Computed properties of Ti6CuAlGa (P-6)

This crystal was modelled from Ti6CoGa2 (P-62m) by replacing Co by Cu, then replacing 50% of the Ga by Al in an ordered pattern.

We optimised the atoms and lattice with plane-wave r2SCAN, keeping the symmetry. For comparison we relaxed it with the hybrid HSE06 and PBEsol.

Computing times, on virtual CPUs of a shared Intel Xeon server
Method | k-points | One run
r2SCAN | 5×5×10 | 1.8 min on 1 CPU
PBEsol | 5×5×10 | 68 s on 1 CPU
r2SCAN+SOC | 5×5×10 | 4 min on 1 CPU
HSE12 | 5×5×10 | 2.6 min on 6 CPUs
HSE06 | 5×5×10 | 2.1 min on 6 CPUs
One run is the wall time to compute the 9-atom cell from scratch, at fixed geometry with those k-points, plus any analysis of its bands, orbitals and charges, which differs between methods.

HSE06 tends to make a metal's bands too wide and its moments too large, so a GGA is often nearer to measurement. The density of states is a broadened average over interpolated bands, and can be 20% or more from the value at the Fermi level itself.

data_Ti6CuAlGa
_symmetry_space_group_name_H-M 'P-6'
_symmetry_Int_Tables_number 174
_cell_length_a 7.35
_cell_length_b 7.35
_cell_length_c 3.116
_cell_angle_alpha 90
_cell_angle_beta 90
_cell_angle_gamma 120
loop_
_atom_site_label
_atom_site_fract_x
_atom_site_fract_y
_atom_site_fract_z
Ti1 0.0036 0.6073 0
Ti2 0.0007 0.2668 0.5
Cu1 0 0 0
Al1 0.6667 0.3333 0.5
Ga1 0.3333 0.6667 0.5

Property | Method and value
Formation energy (eV/atom) | r2SCAN gives −0.263, HSE06 gives −0.221, PBEsol gives −0.240
Volume per atom (Å³) | r2SCAN gives 16.20, HSE06 gives 16.10, PBEsol gives 15.84
Bulk modulus (GPa) | r2SCAN gives 130, HSE06 gives 135, PBEsol gives 130
Density of states within 0.4 eV of E_F (states/eV per atom) | r2SCAN gives 1.03, HSE06 gives 0.72, PBEsol gives 1.13
Shear modulus (GPa) | r2SCAN gives 72, HSE06 gives 74, PBEsol gives 64
Debye temperature from elasticity (K) | r2SCAN gives 491, HSE06 gives 499, PBEsol gives 464

It has no band gap in r2SCAN, and the states at the Fermi level are mainly Ti d. It has none in HSE12 or HSE06 either.

At 0 K, PBEsol finds no imaginary vibration at the zone centre, though the machine-learned potential PET-MAD-S 1.6 finds it unstable, with imaginary vibration in a supercell of 36 atoms (down to 41i cm⁻¹).